YLu2Au3 (P4/mmm)

YLu2Au3 was built from YSc2Au3 (P4/mmm) by replacing Sc by Lu.

Structure relaxed by r2SCAN in the program VASP. Relaxed separately: PBEsol (GPAW), the machine-learned potential PET-OMAD-S and OFR2 (VASP).

Computing times, on virtual CPUs of a shared Intel Xeon server
Method | k-points | One run
r2SCAN (VASP) | 10×10×4 | not given
PBEsol (GPAW) | 10×10×4 | 3 min on 2 CPUs
OFR2 (VASP) | 10×10×4 | not given
LAK (VASP) | 10×10×4 | not given
HSE06 (VASP) | 10×10×4 | not given
PET-OMAD-S | n/a | under 1 s on 1 CPU
One run is the wall time to compute the 6-atom cell from scratch, at fixed geometry with those k-points, plus any analysis of its bands, orbitals and charges, which differs between methods. HSE06 (VASP) takes its exact exchange from every second k-point along each axis.

Optical values are for the mean permittivity over polarisations, from direct transitions, broadened by 0.1 eV or more, and lack excitons, local fields and phonons. They have a k-mesh of their own (20×20×8), which can leave them a few per cent off. Free electrons have Gaussian fillings of 0.2 eV here, and an assumed damping of 0.1 eV. In tests on known metals, the reflectance of orange or red light was typically 5 points off, but up to 30 in coloured ones such as copper and gold. In tests on known crystals, the index and extinction at 193 nm were typically 0.1 off, and at times 0.6. OFR2 is an orbital-free form of r2SCAN, made for metals, which takes the density's Laplacian in place of the kinetic energy density. The density of states is a broadened average over interpolated bands, and can be 20% or more from the value at the Fermi level itself.

The crystal is tetragonal (P4/mmm). Its primitive cell in POSCAR format:
YLu2Au3
1.0
3.5402 0 0
0 3.5402 0
0 0 10.5601
Lu Y Au
2 1 3
Direct
0 0 0.3359
0 0 0.6641
0 0 0
0.5 0.5 0.5
0.5 0.5 0.1753
0.5 0.5 0.8247

Property | r2SCAN | PBEsol | PET-OMAD-S | OFR2
Formation energy (eV/atom) | −0.939 | −0.887 | −0.857 | −0.875
Volume per atom (Å³) | 22.06 | 21.52 | 21.59 | 21.49
Reflectance at 589 nm (%) | 55.2 | 56.4 | n/a | 51.6
Refractive index at 589 nm | 1.24 | 1.24 | n/a | 1.34
Extinction coefficient at 193 nm | 1.92 | 1.99 | n/a | 2.06
Bulk modulus (GPa) | n/a | n/a | 94 | n/a
Density of states at E_F (states/eV per atom) | 0.48 | 0.50 | n/a | 0.50

It has no band gap in r2SCAN. It has none in HSE06 either. In VASP, PBEsol gives a reflectance at 589 nm of 51.4% (while in GPAW it gives 56.4%) and a refractive index at 589 nm of 1.34 (while in GPAW it gives 1.24).

At 0 K, PET-OMAD-S finds no imaginary vibration in a supercell of 24 atoms.